Magnetic moments of Zn2Fe3NiO8 (R-3m)

The starting structure is that of Zn2Cr3FeO8 (R-3m), with Fe replaced by Ni, and Cr replaced by Fe.

Method
VASP relaxed the atoms and the lattice in PBE+U, with PBE PAW potentials (O, Fe_pv, Ni_pv, Zn), a 520 eV cutoff, Gaussian smearing of 0.05 eV, U = 5.3 eV on Fe d, U = 6.2 eV on Ni d and 5×5×5 k-points along the computed cell's own vectors. r2SCAN was run once at that geometry, with no U, from the same starting spins. The spins are collinear and spin–orbit coupling is left out, so no moment has an orbital part. An atom's moment is the part within a sphere round it, so the atoms' moments needn't add up to the cell's. In a test, such moments on V to Ni lay typically 0.2 to 0.4 μB from measured ordered moments. In a test, a search of spin orders like the one below ended with antiparallel spins for three in four known antiferromagnets, and with parallel ones for seven in eight ferromagnets.

Computing times, on virtual CPUs of a shared Intel Xeon server
Method | k-points | Work | Runs | Total CPU time
PBE+U (VASP) | 5×5×5 | 1 cell of 14 atoms, relaxed | 12 | 10 h
r2SCAN (VASP) | 5×5×5 | 1 cell of 14 atoms, fixed geometry | 1 | 23 min
A total includes any relaxation, mostly from another method's geometry, and further runs for band edges, spin states, other properties or references, whose cells and meshes can differ.

In a metal, r2SCAN tends to overstate moments. The PBE+U formation energy is against the pure elements, each relaxed by the same method but with no U on Fe or Ni. It includes the fitted corrections of Wang et al. (2021) that the Materials Project uses: −0.687 eV for each O, −2.256 eV for each Fe and −2.541 eV for each Ni. In a test on known compounds, such values lay typically 0.05 eV per atom from measured enthalpies, and over 0.18 in one case of ten. It doesn't show whether the crystal is stable against other compounds.

Structure
The crystal is trigonal (R-3m). Its 14-atom cell in POSCAR format:
Zn2Fe3NiO8
1.0
3.0116 1.7387 4.8789
-3.0116 1.7387 4.8789
0 -3.4774 4.8789
O Fe Ni Zn
8 3 1 2
Direct
0.7408 0.7408 0.7408
0.2592 0.2592 0.2592
0.2821 0.7418 0.7418
0.7418 0.2821 0.7418
0.7418 0.7418 0.2821
0.7179 0.2582 0.2582
0.2582 0.7179 0.2582
0.2582 0.2582 0.7179
0 0.5 0.5
0.5 0 0.5
0.5 0.5 0
0.5 0.5 0.5
0.1232 0.1232 0.1232
0.8768 0.8768 0.8768

Spin moments in μB, in the same order of atoms:
PBE+U: 0.22 0.22 0.11 0.11 0.11 0.11 0.11 0.11 4.27 4.27 4.27 1.66 0.04 0.04
r2SCAN: 0.31 0.31 0.20 0.20 0.20 0.20 0.20 0.20 4.08 4.08 4.08 1.39 0.05 0.05

Results
Net spin moment of the 14-atom cell: PBE+U gives 16.00 μB, r2SCAN gives 16.00 μB
Formation energy: PBE+U gives −1.620 eV/atom
Volume: PBE+U gives 10.95 Å³ per atom

In PBE+U the state given has parallel spins, and no gap or one of under 0.1 eV. Its spins started with sizes of 5 μB on Fe and 1 μB on Ni. The crystal was first relaxed from a start with parallel spins, and two other patterns of signs were then tried at that geometry. The first state is the one given. The nearest other had antiparallel spins that cancel, and lay 4 meV per atom of Fe or Ni above it. So small a difference leaves the true order open. The relaxation kept the symmetry of the atoms and their starting spins. Any distortions of under 0.02 Å were then averaged out.